Relaxed structures: NbMoN2

Hydrostatic pressure was applied to NbMoN2. The atoms and the lattice relaxed at each pressure.

NbMoN2 (P3m1), unstable to distortion according to a learned potential, relaxed in PBE (VASP):
{"group": "P3m1", "cell": {"a": 3.131, "c": 5.973}, "sites": [["Mo", "1c", "2/3", "1/3", 0.0271], ["N", "1a", 0, 0, 0.8606], ["N", "1c", "2/3", "1/3", 0.3539], ["Nb", "1a", 0, 0, 0.5283]]}

NbMoN2 (P3m1), at 2 GPa, relaxed in PBE (VASP):
{"group": "P3m1", "cell": {"a": 3.117, "c": 5.976}, "sites": [["Mo", "1c", "2/3", "1/3", 0.0276], ["N", "1a", 0, 0, 0.8601], ["N", "1c", "2/3", "1/3", 0.3536], ["Nb", "1a", 0, 0, 0.5286]]}

NbMoN2 (P3m1), at 4 GPa, relaxed in PBE (VASP):
{"group": "P3m1", "cell": {"a": 3.102, "c": 5.979}, "sites": [["Mo", "1c", "2/3", "1/3", 0.0281], ["N", "1a", 0, 0, 0.8596], ["N", "1c", "2/3", "1/3", 0.3533], ["Nb", "1a", 0, 0, 0.5289]]}

NbMoN2 (P3m1), at 8 GPa, relaxed in PBE (VASP):
{"group": "P3m1", "cell": {"a": 3.074, "c": 5.985}, "sites": [["Mo", "1c", "2/3", "1/3", 0.0291], ["N", "1a", 0, 0, 0.8587], ["N", "1c", "2/3", "1/3", 0.3526], ["Nb", "1a", 0, 0, 0.5296]]}
